Computed properties of Mo2Fe3Ni4 (C2/m)

Mo2Fe3Ni4 was derived from V2Fe3Ni4 (C2/m) by replacing V by Mo.

Method
VASP relaxed the cell in PBEsol, with PBE PAW potentials (Fe, Ni, Mo_sv), a 500 eV cutoff, Gaussian smearing of 0.1 eV. A copy was also relaxed with the machine-learned potential SevenNet-l3i5.

Computing times, on virtual CPUs of a shared Intel Xeon server
Method | k-points | One run
PBEsol (VASP) | 10×10×4 | 4 min on 8 CPUs
r2SCAN (VASP) | 10×10×4 | 9.3 min on 12 CPUs
SevenNet-l3i5 | n/a | under 1 s on 1 CPU
One run is the wall time to compute the 9-atom cell from scratch, at fixed geometry with those k-points, plus any analysis of its bands, orbitals and charges, which differs between methods.

The density of states is a broadened average over interpolated bands, and can be 20% or more from the value at the Fermi level itself. The spins were started parallel, and another order may lie lower.

Structure
The crystal is monoclinic (C2/m). Its primitive cell in POSCAR format:
Mo2Fe3Ni4
1.0
4.0809 -1.7802 -0.0203
4.0809 1.7802 -0.0203
-2.6789 0 7.091
Mo Fe Ni
2 3 4
Direct
0.3275 0.3275 0.7698
0.6725 0.6725 0.2302
0 0 0
0.3389 0.3389 0.445
0.6611 0.6611 0.555
0.9996 0.9996 0.6668
0.0004 0.0004 0.3332
0.3341 0.3341 0.1093
0.6659 0.6659 0.8907

Properties
Formation energy (eV/atom): PBEsol gives −0.016, SevenNet-l3i5 gives −0.066
Spin moment per atom (μB): PBEsol gives 0.53
Volume per atom (Å³): PBEsol gives 11.43, SevenNet-l3i5 gives 12.00
Bulk modulus (GPa): SevenNet-l3i5 gives 181
Density of states at E_F (states/eV per atom): PBEsol gives 1.02

It has no band gap in PBEsol, and the states at the Fermi level are mainly Fe d and Ni d.

Stability
At 0 K, SevenNet-l3i5 finds no imaginary vibration in a supercell of 36 atoms.